Tetragonal Sc3Pd2Pt from first principles

Sc3Pd2Pt was built from Sc3Pd2Ni (P4/mmm) by replacing Ni by Pt.

Method
r2SCAN: meta-GGA DFT (our DFT code), gave the structure
HSE06: hybrid DFT (our DFT code), relaxed for itself

Computing times, on virtual CPUs of a shared AMD EPYC server
Method | k-points | One run
r2SCAN (our DFT code) | 11×11×4 | 42 s on 1 CPU
r2SCAN+rVV10 (our DFT code) | 11×11×4 | 23 s on 1 CPU
HSE06 (our DFT code) | 9×9×3 | 37 s on 4 CPUs
PBEsol+DMFT (w2dynamics) | 12×12×4 | not given
One run is the wall time to compute the 6-atom cell from scratch, at fixed geometry with those k-points, plus any analysis of its bands, orbitals and charges, which differs between methods. DMFT's k-points and times are for primitive cells, which can have fewer atoms, and one run covers its bands and all the iterations of its loop.

The plasma energy is the unscreened one, from the bands' slopes on the Fermi surface, which was sampled on a fine grid of its own, and not on the k-mesh. It is not the plasmon's energy, which is shifted by transitions between bands. Among metals that have been measured, Drude fits to optical data mostly come within 10% of such values for simple and noble metals. They are up to about 40% lower for transition metals and their compounds, and lower still for strongly correlated ones. The mean over directions is a root mean square. Spin-orbit coupling can matter with Pt: in tests on metals with 5d elements, it lowered the plasma energy by 5% typically and 17% at most. The product ρλ of resistivity and mean free path follows from the Fermi surface alone, which was sampled on a fine grid of its own, and not on the k-mesh. It assumes one mean free path λ for all electrons, and gives neither ρ nor λ by itself. The smaller it is, the less resistivity a thin film's or wire's surfaces add. As a guide to real films it is rough: among metals that have been measured, fits to resistivity against thickness match it for some, and are larger for most, at times tenfold. The mean over directions is a harmonic one. Spin-orbit coupling can matter with Pt: in tests on W and Pt, it raised ρλ by 10 to 25%. HSE06 tends to make a metal's bands too wide and its moments too large, so a GGA is often nearer to measurement.

Structure
The crystal is tetragonal, P4/mmm (No. 123), with a = 3.279 Å, c = 9.939 Å. Its sites are Sc 1a (0, 0, 0), 2g (0, 0, 0.335); Pt 1d (1/2, 1/2, 1/2); Pd 2h (1/2, 1/2, 0.167).

Properties
Property | Method and value
Formation energy (eV/atom) | r2SCAN gives −1.073, HSE06 gives −1.177
Volume per atom (Å³) | r2SCAN gives 17.81, HSE06 gives 17.93
Drude plasma energy (mean over directions), in eV | r2SCAN gives 6.57
Resistivity times mean free path, ρλ (mean over directions), in 10⁻¹⁶ Ω m² | r2SCAN gives 8.29

It has no band gap in r2SCAN. It has none in HSE06 either. Dynamical mean-field theory (PBEsol+DMFT in w2dynamics; U = 5.1 eV and J = 0.7 eV on Pd d) describes the paramagnet at 600 K. Such results depend on U and J. The paramagnet is a Fermi liquid. It has a mass enhancement of 1.0 and no large unscreened d moment.

Stability
At 0 K, PBEsol in our DFT code finds an imaginary vibration in a supercell of 192 atoms, which may only come from too few k-points, though PBEsol in the program VASP finds no imaginary vibration at the zone centre.